Crystal record: WCrO3F2 (P21/m)

The starting structure is that of CuWO3F2 (P21/m), with Cu replaced by Cr.

VASP relaxed the atoms and the lattice in PBE+U, with PBE PAW potentials (O, F, Cr_pv, W_sv), a 520 eV cutoff, Gaussian smearing of 0.05 eV, U = 3.7 eV on Cr d, U = 6.2 eV on W d and 6×2×4 k-points along the computed cell's own vectors. r2SCAN was run once at that geometry, with no U, from the same starting spins. Its potential for Cr has the 3p shell in the core. The spins are collinear and spin–orbit coupling is left out, so no moment has an orbital part. An atom's moment is the part within a sphere round it, so the atoms' moments needn't add up to the cell's. In a test, such moments on V to Ni lay typically 0.2 to 0.4 μB from measured ordered moments. In a test, a search of spin orders like the one below ended with antiparallel spins for three in four known antiferromagnets, and with parallel ones for seven in eight ferromagnets.

Computing times, on virtual CPUs of a shared server
Method | k-points | Work | Runs | Total CPU time
PBE+U (VASP) | 6×2×4 | 1 cell of 14 atoms, relaxed | 6 | 7.2 h
r2SCAN (VASP) | 6×2×4 | 1 cell of 14 atoms, fixed geometry | 1 | 78 min
A total includes any relaxation, mostly from another method's geometry, and further runs for band edges, spin states, other properties or references, whose cells and meshes can differ.

The PBE+U formation energy is against the pure elements, each relaxed by the same method but with no U on Cr or W. It includes the fitted corrections of Wang et al. (2021) that the Materials Project uses: −0.687 eV for each O, −0.462 eV for each F, −1.999 eV for each Cr and −4.438 eV for each W. In a test on known compounds, such values lay typically 0.05 eV per atom from measured enthalpies, and over 0.18 in one case of ten. It doesn't show whether the crystal is stable against other compounds.

The crystal is monoclinic (P21/m). Its 14-atom cell in JSON:
{"lattice_angstrom": [[3.7869, 0.0, -0.0383], [0.0, 10.0424, 0.0], [-1.4857, 0.0, 5.2408]], "species": ["O", "O", "O", "O", "O", "O", "F", "F", "F", "F", "Cr", "Cr", "W", "W"], "fractional": [[0.1306, 0.6134, 0.817], [0.8694, 0.3866, 0.183], [0.8694, 0.1134, 0.183], [0.249, 0.25, 0.8871], [0.751, 0.75, 0.1129], [0.1306, 0.8866, 0.817], [0.3481, 0.8869, 0.3517], [0.6519, 0.1131, 0.6483], [0.6519, 0.3869, 0.6483], [0.3481, 0.6131, 0.3517], [0.0, 0.5, 0.5], [0.0, 0.0, 0.5], [0.7777, 0.25, 0.9622], [0.2223, 0.75, 0.0378]]}

Spin moments in μB, in the same order of atoms:
PBE+U: −0.03 −0.03 −0.03 0.00 0.00 −0.03 0.00 0.00 0.00 0.00 3.74 3.74 0.10 0.10
r2SCAN: −0.03 −0.03 −0.03 0.01 0.01 −0.03 0.01 0.01 0.01 0.01 3.69 3.69 0.13 0.13

Net spin moment of the 14-atom cell: PBE+U gives 8.00 μB, r2SCAN gives 8.00 μB
Formation energy: PBE+U gives −2.464 eV/atom
Volume: PBE+U gives 14.20 Å³ per atom

In PBE+U the state given has parallel spins, and a gap at the computed k-points. Its spins started with sizes of 4 μB on Cr and 0.6 μB on W. The crystal was first relaxed from a start with parallel spins, and two other patterns of signs were then tried at that geometry. The first state is the one given. The nearest other had antiparallel spins that cancel, and lay within 1 meV per atom of Cr of it, above or below. So small a difference leaves the true order open. The relaxation kept the symmetry of the atoms and their starting spins. Any distortions of under 0.02 Å were then averaged out.